Relaxed structures: AuN2Te

In AuN2Te, a fraction x of the Au atoms was replaced by Ag. Every composition used one cell of 8 atoms with 2 of these sites, and the atoms and the lattice relaxed.

AuN2Te (P-1), relaxed in r2SCAN+D3(BJ) (our DFT code) (doubtful):
{"group": "P-1", "cell": {"a": 3.946, "b": 6.493, "c": 8.249, "alpha": 81.42, "beta": 89.1, "gamma": 87.39}, "sites": [["Au", "1a", 0, 0, 0], ["Au", "1e", 0.5, 0.5, 0], ["N", "2i", 0.0925, 0.7898, 0.6154], ["N", "2i", 0.1036, 0.3204, 0.3973], ["Te", "2i", 0.491, 0.2023, 0.8264]]}

AuN2Te (P-1), relaxed in rVV10 (our DFT code):
{"group": "P-1", "cell": {"a": 4.01, "b": 6.573, "c": 8.087, "alpha": 81.08, "beta": 89.34, "gamma": 88.09}, "sites": [["Au", "1a", 0, 0, 0], ["Au", "1e", 0.5, 0.5, 0], ["N", "2i", 0.0943, 0.7879, 0.6127], ["N", "2i", 0.1079, 0.3179, 0.4024], ["Te", "2i", 0.4935, 0.2039, 0.8175]]}

AuN2Te (P-1), relaxed in LDA (VASP):
{"group": "P-1", "cell": {"a": 3.904, "b": 6.278, "c": 7.88, "alpha": 80.77, "beta": 88.92, "gamma": 87.05}, "sites": [["Au", "1a", 0, 0, 0], ["Au", "1e", 0.5, 0.5, 0], ["N", "2i", 0.0827, 0.7885, 0.6137], ["N", "2i", 0.1216, 0.3217, 0.4041], ["Te", "2i", 0.4905, 0.2027, 0.8146]]}

AuN2Te (P-1), relaxed in BEEF-vdW (VASP):
{"group": "P-1", "cell": {"a": 4.046, "b": 6.752, "c": 8.866, "alpha": 97.64, "beta": 90.29, "gamma": 90.39}, "sites": [["Au", "1a", 0, 0, 0], ["Au", "1e", 0.5, 0.5, 0], ["N", "2i", 0.0967, 0.2092, 0.603], ["N", "2i", 0.1031, 0.6808, 0.4062], ["Te", "2i", 0.4962, 0.8009, 0.8409]]}

AuN2Te (P-1), relaxed in r2SCAN+rVV10 (VASP):
{"group": "P-1", "cell": {"a": 3.937, "b": 6.427, "c": 8.16, "alpha": 81.08, "beta": 88.67, "gamma": 86.95}, "sites": [["Au", "1a", 0, 0, 0], ["Au", "1e", 0.5, 0.5, 0], ["N", "2i", 0.0907, 0.7897, 0.6187], ["N", "2i", 0.1093, 0.3198, 0.3984], ["Te", "2i", 0.4914, 0.2031, 0.822]]}

AuN2Te (P-1), relaxed in HSE06+D3(BJ) (our DFT code):
{"group": "P-1", "cell": {"a": 3.923, "b": 6.416, "c": 8.223, "alpha": 81.33, "beta": 89.18, "gamma": 87.84}, "sites": [["Au", "1a", 0, 0, 0], ["Au", "1e", 0.5, 0.5, 0], ["N", "2i", 0.0949, 0.7888, 0.613], ["N", "2i", 0.1067, 0.3188, 0.4018], ["Te", "2i", 0.4933, 0.2004, 0.8252]]}

AuN2Te (P-1), relaxed in optB88-vdW (CP2K):
{"group": "P-1", "cell": {"a": 4.016, "b": 6.58, "c": 8.179, "alpha": 81.12, "beta": 89.47, "gamma": 88.61}, "sites": [["Au", "1a", 0, 0, 0], ["Au", "1e", 0.5, 0.5, 0], ["N", "2i", 0.099, 0.785, 0.6146], ["N", "2i", 0.1166, 0.3138, 0.4036], ["Te", "2i", 0.4957, 0.2029, 0.8182]]}

AgAuN4Te2 (P-1), relaxed in rVV10 (our DFT code):
{"group": "P-1", "cell": {"a": 4.081, "b": 6.409, "c": 8.183, "alpha": 80.7, "beta": 88.56, "gamma": 87.34}, "sites": [["Ag", "1a", 0, 0, 0], ["Au", "1e", 0.5, 0.5, 0], ["N", "2i", 0.0814, 0.7821, 0.6196], ["N", "2i", 0.1219, 0.3134, 0.4094], ["Te", "2i", 0.495, 0.2027, 0.8159]]}

AgAuN4Te2 (P-1), relaxed in LDA (VASP):
{"group": "P-1", "cell": {"a": 3.949, "b": 6.056, "c": 8.047, "alpha": 80.55, "beta": 88.43, "gamma": 85.47}, "sites": [["Ag", "1a", 0, 0, 0], ["Au", "1e", 0.5, 0.5, 0], ["N", "2i", 0.0524, 0.7849, 0.617], ["N", "2i", 0.1474, 0.3216, 0.4109], ["Te", "2i", 0.4867, 0.1995, 0.8135]]}

AgAuN4Te2 (P-1), relaxed in BEEF-vdW (VASP):
{"group": "P-1", "cell": {"a": 4.165, "b": 6.581, "c": 8.948, "alpha": 81.98, "beta": 89.56, "gamma": 89.15}, "sites": [["Ag", "1a", 0, 0, 0], ["Au", "1e", 0.5, 0.5, 0], ["N", "2i", 0.0571, 0.7818, 0.6131], ["N", "2i", 0.145, 0.3115, 0.419], ["Te", "2i", 0.4984, 0.1968, 0.8397]]}

AgAuN4Te2 (P-1), relaxed in r2SCAN+rVV10 (VASP):
{"group": "P-1", "cell": {"a": 4.018, "b": 6.23, "c": 8.294, "alpha": 80.47, "beta": 87.63, "gamma": 85.92}, "sites": [["Ag", "1a", 0, 0, 0], ["Au", "1e", 0.5, 0.5, 0], ["N", "2i", 0.0742, 0.7821, 0.6265], ["N", "2i", 0.1277, 0.3124, 0.408], ["Te", "2i", 0.4935, 0.2023, 0.8201]]}

AgAuN4Te2 (P-1), relaxed in HSE06+D3(BJ) (our DFT code):
{"group": "P-1", "cell": {"a": 4.004, "b": 6.234, "c": 8.354, "alpha": 80.64, "beta": 88.15, "gamma": 87.3}, "sites": [["Ag", "1a", 0, 0, 0], ["Au", "1e", 0.5, 0.5, 0], ["N", "2i", 0.0829, 0.7812, 0.6228], ["N", "2i", 0.1216, 0.31, 0.4111], ["Te", "2i", 0.4977, 0.1995, 0.8239]]}

AgN2Te (P-1), relaxed in rVV10 (our DFT code):
{"group": "P-1", "cell": {"a": 4.06, "b": 5.359, "c": 9.882, "alpha": 101.31, "beta": 94.07, "gamma": 97.01}, "sites": [["Ag", "1a", 0, 0, 0], ["Ag", "1e", 0.5, 0.5, 0], ["N", "2i", 0.0867, 0.7864, 0.3853], ["N", "2i", 0.2748, 0.6975, 0.439], ["Te", "2i", 0.4372, 0.8116, 0.8196]]}

AgN2Te (P-1), relaxed in optB88-vdW (CP2K):
{"group": "P-1", "cell": {"a": 4.064, "b": 5.401, "c": 9.998, "alpha": 101.03, "beta": 94.02, "gamma": 96.43}, "sites": [["Ag", "1a", 0, 0, 0], ["Ag", "1e", 0.5, 0.5, 0], ["N", "2i", 0.0775, 0.7761, 0.384], ["N", "2i", 0.2775, 0.7025, 0.4423], ["Te", "2i", 0.4401, 0.8127, 0.8205]]}
